Relaxed structures: Cr3Ge

In Cr3Ge, one Cr atom in 24 was replaced by Zn or Au. All runs used one cell of 32 atoms, in which the atoms and the lattice relaxed.

Zn substituting for Cr in Cr3Ge (Pm-3n), 1 in 24, relaxed in r2SCAN:
{"group": "I-4m2", "cell": {"a": 9.11, "c": 9.142}, "sites": [["Cr", "2a", 0, 0, 0], ["Cr", "2b", 0, 0, 0.5], ["Cr", "2c", 0, 0.5, 0.25], ["Cr", "4e", 0, 0, 0.2504], ["Cr", "4f", 0, 0.5, 0.0104], ["Cr", "16j", 0.1253, 0.2499, 0.1246], ["Cr", "16j", 0.126, 0.2486, 0.6234], ["Ge", "8i", 0, 0.2494, 0.3736], ["Ge", "8i", 0, 0.25, 0.8753], ["Zn", "2d", 0, 0.5, 0.75]]}

Zn substituting for Cr in Cr3Ge (Pm-3n), 1 in 24, relaxed in PBEsol:
{"group": "I-4m2", "cell": {"a": 9.071, "c": 9.11}, "sites": [["Cr", "2a", 0, 0, 0], ["Cr", "2b", 0, 0, 0.5], ["Cr", "2c", 0, 0.5, 0.25], ["Cr", "4e", 0, 0, 0.2505], ["Cr", "4f", 0, 0.5, 0.0104], ["Cr", "16j", 0.1253, 0.2499, 0.1246], ["Cr", "16j", 0.1257, 0.2487, 0.6233], ["Ge", "8i", 0, 0.2494, 0.3735], ["Ge", "8i", 0, 0.2501, 0.8755], ["Zn", "2d", 0, 0.5, 0.75]]}

Zn substituting for Cr in Cr3Ge (Pm-3n), 1 in 24, relaxed in HSE06:
{"group": "I-4m2", "cell": {"a": 9.056, "c": 9.076}, "sites": [["Cr", "2a", 0, 0, 0], ["Cr", "2b", 0, 0, 0.5], ["Cr", "2c", 0, 0.5, 0.25], ["Cr", "4e", 0, 0, 0.2504], ["Cr", "4f", 0, 0.5, 0.0117], ["Cr", "16j", 0.1251, 0.2503, 0.1248], ["Cr", "16j", 0.1266, 0.2484, 0.624], ["Ge", "8i", 0, 0.2488, 0.3741], ["Ge", "8i", 0, 0.2495, 0.8755], ["Zn", "2d", 0, 0.5, 0.75]]}

Au substituting for Cr in Cr3Ge (Pm-3n), 1 in 24, relaxed in r2SCAN:
{"group": "I-4m2", "cell": {"a": 9.132, "c": 9.217}, "sites": [["Au", "2d", 0, 0.5, 0.75], ["Cr", "2a", 0, 0, 0], ["Cr", "2b", 0, 0, 0.5], ["Cr", "2c", 0, 0.5, 0.25], ["Cr", "4e", 0, 0, 0.2506], ["Cr", "4f", 0, 0.5, 0.0183], ["Cr", "16j", 0.1253, 0.2504, 0.1252], ["Cr", "16j", 0.1262, 0.2464, 0.6217], ["Ge", "8i", 0, 0.2453, 0.8778], ["Ge", "8i", 0, 0.2481, 0.3729]]}

Au substituting for Cr in Cr3Ge (Pm-3n), 1 in 24, relaxed in PBEsol:
{"group": "I-4m2", "cell": {"a": 9.091, "c": 9.186}, "sites": [["Au", "2d", 0, 0.5, 0.75], ["Cr", "2a", 0, 0, 0], ["Cr", "2b", 0, 0, 0.5], ["Cr", "2c", 0, 0.5, 0.25], ["Cr", "4e", 0, 0, 0.2506], ["Cr", "4f", 0, 0.5, 0.0184], ["Cr", "16j", 0.1254, 0.2502, 0.1254], ["Cr", "16j", 0.126, 0.2465, 0.6216], ["Ge", "8i", 0, 0.2456, 0.8783], ["Ge", "8i", 0, 0.2481, 0.3729]]}

Au substituting for Cr in Cr3Ge (Pm-3n), 1 in 24, relaxed in HSE06:
{"group": "I-4m2", "cell": {"a": 9.073, "c": 9.166}, "sites": [["Au", "2d", 0, 0.5, 0.75], ["Cr", "2a", 0, 0, 0], ["Cr", "2b", 0, 0, 0.5], ["Cr", "2c", 0, 0.5, 0.25], ["Cr", "4e", 0, 0, 0.2508], ["Cr", "4f", 0, 0.5, 0.019], ["Cr", "16j", 0.1244, 0.2511, 0.1248], ["Cr", "16j", 0.1267, 0.2464, 0.6217], ["Ge", "8i", 0, 0.2441, 0.8764], ["Ge", "8i", 0, 0.2479, 0.3735]]}
